Relaxed structures: GaP

Shear strain was applied to GaP between [11-20] and [0001]. The strain is the decrease of the right angle between them, in hundredths of a radian. Only the atoms relaxed in the strained cells.

GaP (P63mc), relaxed in PBEsol (ABINIT):
{"group": "P6_3mc", "cell": {"a": 3.836, "c": 6.323}, "sites": [["Ga", "2b", "1/3", "2/3", 0.0005], ["P", "2b", "1/3", "2/3", 0.3745]]}

GaP (P63mc), +1.2% shear strain between [11-20] and [0001], relaxed in PBE (VASP):
{"group": "Cc", "cell": {"a": 3.88, "b": 6.721, "c": 6.394, "beta": 90.69}, "sites": [["Ga", "4a", 0.4993, 0.1667, 0.4995], ["P", "4a", 0.0007, 0.3333, 0.6255]]}

GaP (P63mc), +2.4% shear strain between [11-20] and [0001], relaxed in PBE (VASP):
{"group": "Cc", "cell": {"a": 3.88, "b": 6.721, "c": 6.394, "beta": 91.38}, "sites": [["Ga", "4a", 0.4985, 0.1667, 0.4995], ["P", "4a", 0.0015, 0.3334, 0.6255]]}

GaP (P63mc), +3.6% shear strain between [11-20] and [0001], relaxed in PBE (VASP):
{"group": "Cc", "cell": {"a": 3.881, "b": 6.721, "c": 6.395, "beta": 92.06}, "sites": [["Ga", "4a", 0.4978, 0.1668, 0.4995], ["P", "4a", 0.0022, 0.3335, 0.6255]]}

GaP (P63mc), +3.6% shear strain between [11-20] and [0001], relaxed in PBEsol (ABINIT):
{"group": "Cc", "cell": {"a": 3.837, "b": 6.645, "c": 6.324, "beta": 92.06}, "sites": [["Ga", "4a", 0.4976, 0.1668, 0.4994], ["P", "4a", 0.0024, 0.3336, 0.6256]]}
